Relaxed structures: Sb4SeTe5

In Sb4SeTe5 at 4 GPa, every Sb atom was replaced by Sc, Ga or Bi. Each began in the structure of Sb4SeTe5, and the atoms and the lattice relaxed at 4 GPa within its symmetry.

Sb4SeTe5 (Cm), at 4 GPa, relaxed in rev-vdW-DF2 (VASP):
{"group": "Cm", "cell": {"a": 14.923, "b": 4.152, "c": 9.179, "beta": 93.58}, "sites": [["Sb", "2a", 0.0267, 0, 0.8096], ["Sb", "2a", 0.2208, 0, 0.1957], ["Sb", "2a", 0.2713, 0.5, 0.7976], ["Sb", "2a", 0.4775, 0.5, 0.2008], ["Se", "2a", 0.1415, 0.5, 0.9903], ["Te", "2a", 0.0714, 0.5, 0.3725], ["Te", "2a", 0.1721, 0, 0.6178], ["Te", "2a", 0.3222, 0.5, 0.3781], ["Te", "2a", 0.3655, 0, 0.002], ["Te", "2a", 0.431, 0, 0.6356]]}

Sc4SeTe5 (Cm), at 4 GPa, relaxed in r2SCAN+D3(BJ) (VASP):
{"group": "Cm", "cell": {"a": 14.334, "b": 3.791, "c": 9.511, "beta": 96.17}, "sites": [["Sc", "2a", 0.0582, 0, 0.8284], ["Sc", "2a", 0.1986, 0, 0.2088], ["Sc", "2a", 0.3002, 0.5, 0.7721], ["Sc", "2a", 0.4456, 0.5, 0.1911], ["Se", "2a", 0.1455, 0.5, 0.9884], ["Te", "2a", 0.0651, 0.5, 0.3311], ["Te", "2a", 0.1786, 0, 0.6276], ["Te", "2a", 0.3147, 0.5, 0.3743], ["Te", "2a", 0.3525, 0, 0.0081], ["Te", "2a", 0.441, 0, 0.6701]]}

Sc4SeTe5 (Cm), at 4 GPa, relaxed in rev-vdW-DF2 (VASP):
{"group": "Cm", "cell": {"a": 14.084, "b": 3.784, "c": 9.436, "beta": 94.74}, "sites": [["Sc", "2a", 0.0509, 0, 0.8383], ["Sc", "2a", 0.2006, 0, 0.2092], ["Sc", "2a", 0.296, 0.5, 0.7683], ["Sc", "2a", 0.448, 0.5, 0.1888], ["Se", "2a", 0.1512, 0.5, 0.9879], ["Te", "2a", 0.0649, 0.5, 0.3344], ["Te", "2a", 0.1722, 0, 0.6271], ["Te", "2a", 0.3161, 0.5, 0.3802], ["Te", "2a", 0.3592, 0, 0.0021], ["Te", "2a", 0.4407, 0, 0.6638]]}

Ga4SeTe5 (Cm), at 4 GPa, relaxed in r2SCAN+D3(BJ) (VASP):
{"group": "Cm", "cell": {"a": 14.925, "b": 3.845, "c": 8.597, "beta": 95.75}, "sites": [["Ga", "2a", 0.0585, 0, 0.8], ["Ga", "2a", 0.2325, 0, 0.1594], ["Ga", "2a", 0.2583, 0.5, 0.8356], ["Ga", "2a", 0.4449, 0.5, 0.2128], ["Se", "2a", 0.1279, 0.5, 0.0053], ["Te", "2a", 0.0461, 0.5, 0.3675], ["Te", "2a", 0.1997, 0, 0.638], ["Te", "2a", 0.2971, 0.5, 0.3565], ["Te", "2a", 0.38, 0, 0.9844], ["Te", "2a", 0.4549, 0, 0.6404]]}

Ga4SeTe5 (Cm), at 4 GPa, relaxed in rev-vdW-DF2 (VASP):
{"group": "Cm", "cell": {"a": 14.914, "b": 3.871, "c": 8.581, "beta": 95.56}, "sites": [["Ga", "2a", 0.0555, 0, 0.8028], ["Ga", "2a", 0.2313, 0, 0.1636], ["Ga", "2a", 0.2574, 0.5, 0.8344], ["Ga", "2a", 0.4485, 0.5, 0.2097], ["Se", "2a", 0.1259, 0.5, 0.0084], ["Te", "2a", 0.0515, 0.5, 0.3678], ["Te", "2a", 0.1976, 0, 0.6328], ["Te", "2a", 0.3009, 0.5, 0.363], ["Te", "2a", 0.3802, 0, 0.9822], ["Te", "2a", 0.4514, 0, 0.6352]]}

Bi4SeTe5 (Cm), at 4 GPa, relaxed in r2SCAN+D3(BJ) (VASP):
{"group": "Cm", "cell": {"a": 15.165, "b": 4.187, "c": 9.462, "beta": 93.35}, "sites": [["Bi", "2a", 0.0264, 0, 0.8076], ["Bi", "2a", 0.2207, 0, 0.1971], ["Bi", "2a", 0.2719, 0.5, 0.7945], ["Bi", "2a", 0.4765, 0.5, 0.2045], ["Se", "2a", 0.1418, 0.5, 0.9884], ["Te", "2a", 0.0726, 0.5, 0.371], ["Te", "2a", 0.1719, 0, 0.6199], ["Te", "2a", 0.3215, 0.5, 0.3771], ["Te", "2a", 0.3655, 0, 0.0039], ["Te", "2a", 0.431, 0, 0.636]]}

Bi4SeTe5 (Cm), at 4 GPa, relaxed in rev-vdW-DF2 (VASP):
{"group": "Cm", "cell": {"a": 15.229, "b": 4.207, "c": 9.338, "beta": 92.88}, "sites": [["Bi", "2a", 0.0275, 0, 0.8116], ["Bi", "2a", 0.2191, 0, 0.2014], ["Bi", "2a", 0.2736, 0.5, 0.7891], ["Bi", "2a", 0.4762, 0.5, 0.2013], ["Se", "2a", 0.1409, 0.5, 0.9898], ["Te", "2a", 0.0717, 0.5, 0.375], ["Te", "2a", 0.1723, 0, 0.6137], ["Te", "2a", 0.3214, 0.5, 0.3831], ["Te", "2a", 0.3657, 0, 0.0022], ["Te", "2a", 0.4315, 0, 0.6328]]}
